Crystal record: Sn2SO3 (R-3m)

This crystal was modelled from SnS2 (Fd-3m) by replacing 75% of the S by Se in an ordered pattern, then replacing Se by O.

The geometry is from r2SCAN (VASP, 520 eV cutoff) under symmetry constraints. Single-point runs followed with the hybrid HSE06 (VASP). Values from PBEsol (Quantum ESPRESSO) and the machine-learned potential MACE-MPA-0 follow a separate relaxation.

Computing times, on virtual CPUs of a shared Intel Xeon server
Method | k-points | One run
r2SCAN (VASP) | 6×6×6 | not given
PBEsol (Quantum ESPRESSO) | 6×6×6 | 4.1 min on 8 CPUs
LAK (VASP) | 6×6×6 | not given
HSE06 (VASP) | 3×3×3 | not given
MACE-MPA-0 | n/a | under 1 s on 1 CPU
One run is the wall time to compute the 12-atom cell from scratch, at fixed geometry with those k-points, plus any analysis of its bands, orbitals and charges, which differs between methods.

The formation energy's elemental references include the S8 molecule.

data_Sn2SO3
_symmetry_space_group_name_H-M 'R-3m'
_symmetry_Int_Tables_number 166
_cell_length_a 6.728
_cell_length_b 6.728
_cell_length_c 15.2
_cell_angle_alpha 90
_cell_angle_beta 90
_cell_angle_gamma 120
loop_
_atom_site_label
_atom_site_fract_x
_atom_site_fract_y
_atom_site_fract_z
O1 0.1982 0.3964 0.075
S1 0 0 0.2266
Sn1 0 0.5 0
Sn2 0 0 0.5

Band gap (eV): r2SCAN gives 2.37, HSE06 gives 3.12, PBEsol gives 1.80
Formation energy (eV/atom): r2SCAN gives −1.355, PBEsol gives −1.234, MACE-MPA-0 gives −1.280
Volume per atom (Å³): r2SCAN gives 16.55, PBEsol gives 16.55, MACE-MPA-0 gives 17.09
Bulk modulus (GPa): MACE-MPA-0 gives 64
Harmonic-mean electron mass (m_e): r2SCAN gives 0.303

In r2SCAN the valence edge is mainly O p and S p; the conduction edge is mainly Sn s and S p.

At 0 K, MACE-MPA-0 finds no imaginary vibration at the zone centre.